SrYFe2O5 (I4/mmm)

The starting structure is that of BaYMn2O5 (I4/mmm), with Mn replaced by Fe, and Ba replaced by Sr.

Method
VASP relaxed the atoms and the lattice in PBE+U, with PBE PAW potentials (O, Fe_pv, Sr_sv, Y_sv), a 520 eV cutoff, Gaussian smearing of 0.05 eV, U = 5.3 eV on Fe d and 4×4×4 k-points along the computed cell's own vectors. r2SCAN was run once at that geometry, with no U, from the same starting spins. The spins are collinear and spin–orbit coupling is left out, so no moment has an orbital part. An atom's moment is the part within a sphere round it, so the atoms' moments needn't add up to the cell's. In a test, such moments on V to Ni lay typically 0.2 to 0.4 μB from measured ordered moments. In a test, a search of spin orders like the one below ended with antiparallel spins for three in four known antiferromagnets, and with parallel ones for seven in eight ferromagnets.

Computing times, on virtual CPUs of a shared Intel Xeon server
Method | k-points | Work | Runs | Total CPU time
PBE+U (VASP) | 4×4×4 | 1 cell of 18 atoms, relaxed | 9 | 2.5 h
r2SCAN (VASP) | 4×4×4 | 1 cell of 18 atoms, fixed geometry | 1 | 55 min
A total includes any relaxation, mostly from another method's geometry, and further runs for band edges, spin states, other properties or references, whose cells and meshes can differ.

A machine-learned potential finds that the relaxed structure, once disturbed, distorts and gains about 17 meV per atom or more. The PBE+U formation energy is against the pure elements, each relaxed by the same method but with no U on Fe. It includes the fitted corrections of Wang et al. (2021) that the Materials Project uses: −0.687 eV for each O and −2.256 eV for each Fe. In a test on known compounds, such values lay typically 0.05 eV per atom from measured enthalpies, and over 0.18 in one case of ten. It doesn't show whether the crystal is stable against other compounds.

Structure
The crystal is tetragonal (I4/mmm). Its 18-atom cell in extended XYZ format, in Å:
18
Lattice="-5.5306 0 0 0 5.5306 0 2.7653 -2.7653 -7.689" pbc="T T T"
O -2.765 2.765 -3.776
O 0 0 -3.913
O -1.36 -1.36 -6.266
O 1.36 1.36 -6.266
O 1.36 -1.36 -6.266
O -1.36 1.36 -6.266
O -1.405 4.126 -1.423
O -4.126 1.405 -1.423
O -1.405 1.405 -1.423
O -4.126 4.126 -1.423
Fe 0 0 -1.706
Fe -2.765 2.765 -5.983
Fe -2.765 2.765 -1.87
Fe 0 0 -5.819
Sr -2.765 0 -3.844
Sr 0 2.765 -3.844
Y 0 2.765 0
Y -2.765 0 0

Spin moments in μB, in the same order of atoms:
PBE+U: −0.16 0.16 0.04 0.04 0.04 0.04 −0.04 −0.04 −0.04 −0.04 3.71 −3.71 −4.13 4.13 0.00 0.00 0.00 0.00
r2SCAN: −0.20 0.20 0.03 0.03 0.03 0.03 −0.03 −0.03 −0.03 −0.03 3.60 −3.60 −3.83 3.83 0.00 0.00 0.00 0.00

Results
Net spin moment of the 18-atom cell: PBE+U gives 0.00 μB, r2SCAN gives 0.00 μB
Formation energy: PBE+U gives −2.592 eV/atom
Volume: PBE+U gives 13.07 Å³ per atom

In PBE+U the state given has antiparallel spins that cancel, and a gap at the computed k-points. Its spins started with sizes of 5 μB on Fe. The crystal was first relaxed from a start with parallel spins, and two other patterns of signs were then tried at that geometry. The lower lay 120 meV per atom of Fe below the first state, so it was relaxed in its turn and is the one given. The first had parallel spins, with a net moment of 18.00 μB for this cell. An order that wasn't tried may lie lower. The relaxation kept the symmetry of the atoms and their starting spins. Any distortions of under 0.02 Å were then averaged out.